Relaxed structures: MgB4

The amount of Sb in MgB4 was varied, by putting it in place of one Mg atom in cells of 40 and 20 atoms. In each cell the atoms and the lattice relaxed.

MgB4 (Pnma), relaxed in PBEsol+D4 (our DFT code):
{"group": "Pnma", "cell": {"a": 5.395, "b": 4.363, "c": 7.4}, "sites": [["B", "4c", 0.0545, 0.25, 0.3539], ["B", "4c", 0.221, 0.25, 0.1542], ["B", "8d", 0.1338, 0.0578, 0.563], ["Mg", "4c", 0.0511, 0.25, 0.8616]]}

MgB4 (Pnma), relaxed in BEEF-vdW (VASP):
{"group": "Pnma", "cell": {"a": 5.483, "b": 4.395, "c": 7.412}, "sites": [["B", "4c", 0.053, 0.25, 0.3524], ["B", "4c", 0.2211, 0.25, 0.153], ["B", "8d", 0.133, 0.058, 0.5631], ["Mg", "4c", 0.0453, 0.25, 0.862]]}

MgB4 (Pnma), relaxed in LDA (GPAW):
{"group": "Pnma", "cell": {"a": 5.413, "b": 4.343, "c": 7.31}, "sites": [["B", "4c", 0.0508, 0.25, 0.3527], ["B", "4c", 0.2204, 0.25, 0.1524], ["B", "8d", 0.1334, 0.0578, 0.5623], ["Mg", "4c", 0.0436, 0.25, 0.8612]]}

MgB4 (Pnma), relaxed in SCAN (VASP):
{"group": "Pnma", "cell": {"a": 5.468, "b": 4.369, "c": 7.385}, "sites": [["B", "4c", 0.0527, 0.25, 0.3522], ["B", "4c", 0.2215, 0.25, 0.1526], ["B", "8d", 0.1324, 0.0581, 0.5633], ["Mg", "4c", 0.043, 0.25, 0.8621]]}

Sb substituting for Mg in MgB4 (Pnma), 12.5% Sb, relaxed in r2SCAN (our DFT code):
40
Lattice="-5.4606 4.4027 0.0045 5.4606 4.4027 -0.0045 0.0065 4.4027 -7.5779" pbc="T T T"
B 2.014 6.858 -7.068
B 2.035 8.545 -7.073
B -3.446 8.552 -7.064
B 2.035 11.267 -7.073
Mg -0.28 7.67 -6.555
Mg -0.28 12.142 -6.555
B -2.395 9.906 -6.529
B 1.232 5.503 -6.379
B 1.259 9.906 -6.381
B 3.047 9.906 -6.433
B -1.387 9.906 -5.151
B -1.512 5.503 -4.94
B 0.299 5.503 -4.87
B 0.376 9.906 -4.894
Mg -3.066 7.559 -4.833
Mg 2.395 7.85 -4.838
B 4.806 6.87 -4.35
B -0.726 4.143 -4.263
B -0.726 6.864 -4.263
B -0.655 8.54 -4.346
B 0.652 4.663 -3.259
B 0.652 6.344 -3.259
B -4.718 6.357 -3.296
B 0.743 9.052 -3.301
Sb 3.124 5.503 -3.063
B -0.344 3.281 -2.686
Mg -2.428 5.503 -2.716
B -0.344 7.726 -2.686
B 1.469 3.292 -2.556
B 1.469 7.714 -2.556
B -1.245 3.3 -1.159
B -1.245 7.706 -1.159
Mg 0.243 1.101 -1.056
B -3.064 3.297 -1.058
B 2.397 3.307 -1.063
Mg 0.318 5.503 -1
B -2.033 4.664 -0.507
B -2.033 6.343 -0.507
B -1.986 1.951 -0.406
B 3.475 4.653 -0.41

Sb substituting for Mg in MgB4 (Pnma), 12.5% Sb, relaxed in PBEsol (VASP):
40
Lattice="-5.408 4.4043 0.0047 5.408 4.4043 -0.0047 0.0066 4.4043 -7.5875" pbc="T T T"
B 1.994 6.86 -7.076
B -3.414 8.555 -7.072
B 2.012 8.55 -7.078
B 2.012 11.269 -7.078
Mg -0.305 7.675 -6.568
Mg -0.305 12.144 -6.568
B -2.363 9.91 -6.543
B 3.032 9.91 -6.458
B 1.226 5.505 -6.372
B 1.248 9.91 -6.376
B -1.372 9.91 -5.156
B -1.49 5.505 -4.965
B 0.316 5.505 -4.865
B 0.382 9.91 -4.885
Mg -3.061 7.582 -4.833
Mg 2.347 7.834 -4.838
B 4.755 6.872 -4.36
B -0.653 8.543 -4.355
B -0.719 4.145 -4.276
B -0.719 6.866 -4.276
B 0.657 4.663 -3.264
B 0.657 6.348 -3.264
B -4.68 6.358 -3.294
B 0.728 9.057 -3.299
Sb 3.112 5.505 -3.006
B -0.352 3.286 -2.705
Mg -2.374 5.505 -2.733
B -0.352 7.725 -2.705
B 1.452 3.291 -2.55
B 1.452 7.72 -2.55
B -1.236 3.301 -1.181
B -1.236 7.71 -1.181
B -3.047 3.299 -1.052
B 2.361 3.308 -1.057
Mg 0.285 1.101 -1.047
Mg 0.335 5.505 -1
B -2.012 4.664 -0.511
B -2.012 6.347 -0.511
B -1.969 1.953 -0.417
B 3.439 4.654 -0.422

Sb substituting for Mg in MgB4 (Pnma), 12.5% Sb, relaxed in BEEF-vdW (VASP):
40
Lattice="-5.4559 4.4173 0.0069 5.4559 4.4173 -0.0069 0.0098 4.4173 -7.5914" pbc="T T T"
B 2.015 6.881 -7.079
B -3.441 8.58 -7.073
B 2.035 8.574 -7.084
B 2.035 11.304 -7.084
Mg -0.29 7.696 -6.572
Mg -0.29 12.182 -6.572
B -2.384 9.939 -6.542
B 1.236 5.522 -6.382
B 1.262 9.939 -6.389
B 3.057 9.939 -6.45
B -1.379 9.939 -5.165
B -1.507 5.522 -4.956
B 0.314 5.522 -4.874
B 0.386 9.939 -4.901
Mg -3.075 7.596 -4.832
Mg 2.381 7.865 -4.839
B 4.802 6.893 -4.371
B -0.654 8.568 -4.364
B -0.723 4.157 -4.275
B -0.723 6.887 -4.275
B 0.657 4.677 -3.262
B -4.719 6.377 -3.295
B 0.657 6.366 -3.262
B 0.737 9.084 -3.302
Sb 3.14 5.522 -3.028
B -0.35 3.293 -2.696
Mg -2.413 5.522 -2.733
B -0.35 7.751 -2.696
B 1.467 3.302 -2.557
B 1.467 7.741 -2.557
B -1.243 3.31 -1.171
B -1.243 7.733 -1.171
B -3.069 3.307 -1.059
B 2.387 3.319 -1.066
Mg 0.27 1.104 -1.048
Mg 0.318 5.522 -0.997
B -2.032 4.679 -0.513
B -2.032 6.365 -0.513
B -1.983 1.958 -0.408
B 3.473 4.668 -0.415

Sb substituting for Mg in MgB4 (Pnma), 12.5% Sb, relaxed in LDA (GPAW):
40
Lattice="-5.3758 4.3667 0.004 5.3758 4.3667 -0.004 0.0057 4.3667 -7.4919" pbc="T T T"
B 1.979 6.801 -6.991
B -3.397 8.482 -6.987
B 1.997 8.478 -6.997
B 1.997 11.172 -6.997
Mg -0.282 7.608 -6.48
B -2.365 9.825 -6.457
Mg -0.282 12.042 -6.48
B 2.998 9.825 -6.37
B 1.21 5.458 -6.302
B 1.232 9.825 -6.307
B -1.372 9.825 -5.086
B -1.489 5.458 -4.891
B 0.298 5.458 -4.807
Mg -3.021 7.501 -4.78
Mg 2.355 7.783 -4.784
B 0.365 9.825 -4.83
B 4.723 6.813 -4.3
B -0.652 8.471 -4.296
B -0.717 4.11 -4.216
B -0.717 6.807 -4.216
B -4.65 6.304 -3.259
B 0.726 8.979 -3.263
B 0.652 4.623 -3.226
B 0.652 6.293 -3.226
Sb 3.076 5.458 -2.983
B -0.335 3.258 -2.665
Mg -2.383 5.458 -2.692
B -0.335 7.659 -2.665
B 1.451 3.262 -2.527
B 1.451 7.654 -2.527
B -1.22 3.274 -1.155
B -1.22 7.643 -1.155
Mg 0.26 1.092 -1.037
B -3.013 3.27 -1.044
B 2.362 3.28 -1.048
Mg 0.305 5.458 -0.988
B -2 4.624 -0.5
B -2 6.293 -0.5
B -1.951 1.937 -0.402
B 3.425 4.613 -0.406

Sb substituting for Mg in MgB4 (Pnma), 12.5% Sb, relaxed in SCAN (VASP):
40
Lattice="-5.4474 4.392 0.0073 5.4474 4.392 -0.0073 0.0103 4.392 -7.5612" pbc="T T T"
B 2.037 8.524 -7.055
B 2.037 11.24 -7.055
B 2.017 6.842 -7.05
B -3.431 8.53 -7.042
Mg -0.275 7.644 -6.546
B -2.382 9.882 -6.513
Mg -0.275 12.121 -6.546
B 1.234 5.49 -6.362
B 1.263 9.882 -6.367
B 3.05 9.882 -6.424
B -1.369 9.882 -5.148
B -1.503 5.49 -4.933
B 0.309 5.49 -4.855
B 0.386 9.882 -4.885
Mg -3.057 7.547 -4.812
Mg 2.391 7.825 -4.82
B 4.802 6.853 -4.354
B -0.717 4.132 -4.257
B -0.717 6.848 -4.257
B -0.645 8.519 -4.347
B -4.712 6.341 -3.283
B 0.735 9.031 -3.291
B 0.65 4.651 -3.243
B 0.65 6.329 -3.243
Sb 3.122 5.49 -3.047
B -0.349 3.272 -2.68
Mg -2.421 5.49 -2.716
B -0.349 7.708 -2.68
B 1.46 3.279 -2.544
B 1.46 7.701 -2.544
B -1.244 3.294 -1.16
B -1.244 7.686 -1.16
Mg 0.244 1.098 -1.052
B -3.062 3.293 -1.054
B 2.385 3.295 -1.062
Mg 0.312 5.49 -0.99
B -2.03 4.653 -0.507
B -2.03 6.327 -0.507
B -1.985 1.946 -0.414
B 3.462 4.642 -0.422

Sb substituting for Mg in MgB4 (Pnma), 12.5% Sb, relaxed in HSE06 (VASP):
40
Lattice="-5.4151 4.3938 0.0059 5.4151 4.3938 -0.0059 0.0083 4.3938 -7.5937" pbc="T T T"
B 2 6.843 -7.084
B -3.415 8.535 -7.078
B 2.022 8.529 -7.083
B 2.022 11.243 -7.083
Mg -0.3 7.658 -6.577
Mg -0.3 12.114 -6.577
B -2.362 9.886 -6.548
B 3.035 9.886 -6.453
B 1.231 5.492 -6.384
B 1.253 9.886 -6.383
B -1.382 9.886 -5.154
B -1.49 5.492 -4.962
B 0.317 5.492 -4.874
B 0.378 9.886 -4.897
Mg -3.063 7.547 -4.842
Mg 2.353 7.831 -4.848
B 4.77 6.856 -4.364
B -0.645 8.522 -4.358
B -0.714 4.135 -4.279
B -0.714 6.849 -4.279
B 0.654 4.653 -3.267
B -4.684 6.343 -3.297
B 0.654 6.332 -3.267
B 0.731 9.035 -3.302
Sb 3.127 5.492 -3.036
B -0.354 3.272 -2.702
Mg -2.378 5.492 -2.729
B -0.354 7.712 -2.702
B 1.453 3.284 -2.556
B 1.453 7.7 -2.556
B -1.241 3.29 -1.175
B -1.241 7.694 -1.175
B -3.05 3.287 -1.055
B 2.366 3.304 -1.061
Mg 0.268 1.098 -1.047
Mg 0.339 5.492 -0.998
B -2.019 4.653 -0.511
B -2.019 6.331 -0.511
B -1.975 1.946 -0.408
B 3.44 4.645 -0.414

Sb substituting for Mg in MgB4 (Pnma), 25% Sb, relaxed in r2SCAN (our DFT code):
20
Lattice="0 -4.4255 0 -5.4221 0 0.0227 0.0319 0 -7.7615" pbc="T T T"
B -3.363 -1.953 -7.189
B -3.363 -0.26 -7.189
Mg -0.331 -1.106 -6.75
B -2.316 -3.319 -6.645
B -4.121 -3.319 -6.471
B -1.355 -3.319 -5.234
B -5.007 -3.319 -4.959
Mg -3.199 -1.106 -4.948
B -0.6 -1.938 -4.461
B -0.6 -0.275 -4.461
B -4.727 -4.165 -3.3
B -4.727 -2.473 -3.3
Sb -2.277 -3.319 -3.094
B -0.409 -1.106 -2.78
B -4.039 -1.106 -2.496
B -1.278 -1.106 -1.201
Mg -5.083 -3.319 -0.993
B -3.091 -1.106 -1.014
B -2.007 -4.163 -0.452
B -2.007 -2.476 -0.452

Sb substituting for Mg in MgB4 (Pnma), 25% Sb, relaxed in PBEsol (VASP):
20
Lattice="0 -4.4261 0 -5.3688 0 0.0184 0.0255 0 -7.7533" pbc="T T T"
B -3.342 -1.953 -7.184
B -3.342 -0.26 -7.184
Mg -0.337 -1.107 -6.744
B -2.295 -3.32 -6.648
B -4.088 -3.32 -6.459
B -1.352 -3.32 -5.228
B -4.956 -3.32 -4.945
Mg -3.144 -1.107 -4.938
B -0.612 -1.937 -4.466
B -0.612 -0.276 -4.466
B -4.691 -4.166 -3.307
B -4.691 -2.473 -3.307
Sb -2.237 -3.32 -3.015
B -0.414 -1.107 -2.8
B -3.999 -1.107 -2.506
B -1.266 -1.107 -1.221
Mg -5.003 -3.32 -0.995
B -3.073 -1.107 -1.016
B -1.989 -4.166 -0.46
B -1.989 -2.473 -0.46

Sb substituting for Mg in MgB4 (Pnma), 25% Sb, relaxed in BEEF-vdW (VASP):
20
Lattice="0 -4.4374 0 -5.4246 0 0.0259 0.0365 0 -7.7653" pbc="T T T"
B -3.361 -1.958 -7.189
B -3.361 -0.26 -7.189
Mg -0.325 -1.109 -6.759
B -2.307 -3.328 -6.649
B -4.117 -3.328 -6.467
B -1.348 -3.328 -5.243
B -4.996 -3.328 -4.955
Mg -3.191 -1.109 -4.935
B -0.605 -1.944 -4.473
B -0.605 -0.275 -4.473
B -4.738 -4.177 -3.298
B -4.738 -2.479 -3.298
Sb -2.263 -3.328 -3.055
B -0.416 -1.109 -2.788
B -4.043 -1.109 -2.498
B -1.279 -1.109 -1.212
Mg -5.071 -3.328 -0.985
B -3.1 -1.109 -1.017
B -2.009 -4.175 -0.455
B -2.009 -2.481 -0.455

Sb substituting for Mg in MgB4 (Pnma), 25% Sb, relaxed in LDA (GPAW):
20
Lattice="0 -4.3891 0 -5.3281 0 0.0179 0.0248 0 -7.6694" pbc="T T T"
B -3.319 -1.938 -7.112
B -3.319 -0.257 -7.112
Mg -0.319 -1.097 -6.669
B -2.289 -3.292 -6.573
B -4.064 -3.292 -6.396
B -1.35 -3.292 -5.164
B -4.929 -3.292 -4.895
Mg -3.112 -1.097 -4.894
B -0.607 -1.921 -4.414
B -0.607 -0.274 -4.414
B -4.654 -4.131 -3.272
B -4.654 -2.453 -3.272
Sb -2.237 -3.292 -2.996
B -0.4 -1.097 -2.766
B -3.962 -1.097 -2.482
B -1.25 -1.097 -1.199
Mg -4.985 -3.292 -0.984
B -3.037 -1.097 -1.006
B -1.969 -4.132 -0.447
B -1.969 -2.452 -0.447

Sb substituting for Mg in MgB4 (Pnma), 25% Sb, relaxed in SCAN (VASP):
20
Lattice="0 -4.4132 0 -5.4174 0 0.0271 0.0382 0 -7.7384" pbc="T T T"
B -3.347 -1.946 -7.159
B -3.347 -0.26 -7.159
Mg -0.319 -1.103 -6.736
B -2.302 -3.31 -6.625
B -4.106 -3.31 -6.445
B -1.331 -3.31 -5.233
B -4.988 -3.31 -4.938
Mg -3.191 -1.103 -4.917
B -0.593 -1.933 -4.456
B -0.593 -0.274 -4.456
B -4.733 -4.153 -3.279
B -4.733 -2.466 -3.279
Sb -2.268 -3.31 -3.077
B -0.417 -1.103 -2.772
B -4.046 -1.103 -2.478
B -1.28 -1.103 -1.201
Mg -5.082 -3.31 -0.981
B -3.094 -1.103 -1.009
B -2.011 -4.151 -0.457
B -2.011 -2.469 -0.457

Sb substituting for Mg in MgB4 (Pnma), 25% Sb, relaxed in HSE06 (our DFT code):
20
Lattice="0 -4.419 0 -5.4095 0 0.0241 0.0338 0 -7.7397" pbc="T T T"
B -3.345 -1.952 -7.166
B -3.345 -0.258 -7.166
Mg -0.347 -1.105 -6.732
B -2.296 -3.314 -6.63
B -4.093 -3.314 -6.439
B -1.335 -3.314 -5.223
B -4.975 -3.314 -4.929
Mg -3.214 -1.105 -4.925
B -0.593 -1.939 -4.452
B -0.593 -0.271 -4.452
B -4.728 -4.163 -3.282
B -4.728 -2.465 -3.282
Sb -2.266 -3.314 -3.087
B -0.418 -1.105 -2.784
B -4.039 -1.105 -2.483
B -1.285 -1.105 -1.215
Mg -5.055 -3.314 -0.983
B -3.09 -1.105 -1.01
B -2.006 -4.158 -0.459
B -2.006 -2.47 -0.459
